Relaxed structures: TaCr2

In TaCr2, one Ta atom in 8 was replaced by Fe or Au. All runs used one cell of 24 atoms, in which the atoms and the lattice relaxed.

TaCr2 (Fd-3m), relaxed in HSE12s:
{"group": "Fd-3m", "origin": 2, "cell": {"a": 6.844}, "sites": [["Cr", "16d", 0, 0, 0.5], ["Ta", "8a", 0.125, 0.125, 0.125]]}

Fe substituting for Ta in TaCr2 (Fd-3m), 1 in 8, spin-polarized, relaxed in r2SCAN:
{"group": "P-43m", "cell": {"a": 6.863}, "sites": [["Cr", "4e", 0.3745, 0.3745, 0.6255], ["Cr", "12i", 0.1233, 0.1233, 0.6273], ["Fe", "1a", 0, 0, 0], ["Ta", "3c", 0, 0.5, 0.5], ["Ta", "4e", 0.2462, 0.2462, 0.2462]]}

Fe substituting for Ta in TaCr2 (Fd-3m), 1 in 8, spin-polarized, relaxed in PBEsol:
{"group": "P-43m", "cell": {"a": 6.82}, "sites": [["Cr", "4e", 0.3743, 0.3743, 0.6257], ["Cr", "12i", 0.1231, 0.1231, 0.6276], ["Fe", "1a", 0, 0, 0], ["Ta", "3c", 0, 0.5, 0.5], ["Ta", "4e", 0.2461, 0.2461, 0.2461]]}

Fe substituting for Ta in TaCr2 (Fd-3m), 1 in 8, spin-polarized, relaxed in r2SCAN+rVV10:
{"group": "P-43m", "cell": {"a": 6.846}, "sites": [["Cr", "4e", 0.3745, 0.3745, 0.6255], ["Cr", "12i", 0.1233, 0.1233, 0.6274], ["Fe", "1a", 0, 0, 0], ["Ta", "3c", 0, 0.5, 0.5], ["Ta", "4e", 0.2462, 0.2462, 0.2462]]}

Au substituting for Ta in TaCr2 (Fd-3m), 1 in 8, relaxed in r2SCAN:
{"group": "P-43m", "cell": {"a": 6.879}, "sites": [["Au", "1a", 0, 0, 0], ["Cr", "4e", 0.3739, 0.3739, 0.6261], ["Cr", "12i", 0.1237, 0.1237, 0.625], ["Ta", "3c", 0, 0.5, 0.5], ["Ta", "4e", 0.2479, 0.2479, 0.2479]]}

Au substituting for Ta in TaCr2 (Fd-3m), 1 in 8, relaxed in PBEsol:
{"group": "P-43m", "cell": {"a": 6.842}, "sites": [["Au", "1a", 0, 0, 0], ["Cr", "4e", 0.3742, 0.3742, 0.6258], ["Cr", "12i", 0.1238, 0.1238, 0.6252], ["Ta", "3c", 0, 0.5, 0.5], ["Ta", "4e", 0.2481, 0.2481, 0.2481]]}

Au substituting for Ta in TaCr2 (Fd-3m), 1 in 8, relaxed in r2SCAN+rVV10:
{"group": "P-43m", "cell": {"a": 6.861}, "sites": [["Au", "1a", 0, 0, 0], ["Cr", "4e", 0.3739, 0.3739, 0.6261], ["Cr", "12i", 0.1237, 0.1237, 0.6251], ["Ta", "3c", 0, 0.5, 0.5], ["Ta", "4e", 0.2478, 0.2478, 0.2478]]}

Au substituting for Ta in TaCr2 (Fd-3m), 1 in 8, relaxed in HSE12s:
{"group": "P-43m", "cell": {"a": 6.835}, "sites": [["Au", "1a", 0, 0, 0], ["Cr", "4e", 0.3727, 0.3727, 0.6273], ["Cr", "12i", 0.1236, 0.1236, 0.624], ["Ta", "3c", 0, 0.5, 0.5], ["Ta", "4e", 0.2454, 0.2454, 0.2454]]}

Au substituting for Ta in TaCr2 (Fd-3m), 1 in 8, relaxed in HSE06:
{"group": "P-43m", "cell": {"a": 6.849}, "sites": [["Au", "1a", 0, 0, 0], ["Cr", "4e", 0.3731, 0.3731, 0.6269], ["Cr", "12i", 0.1237, 0.1237, 0.6244], ["Ta", "3c", 0, 0.5, 0.5], ["Ta", "4e", 0.2466, 0.2466, 0.2466]]}
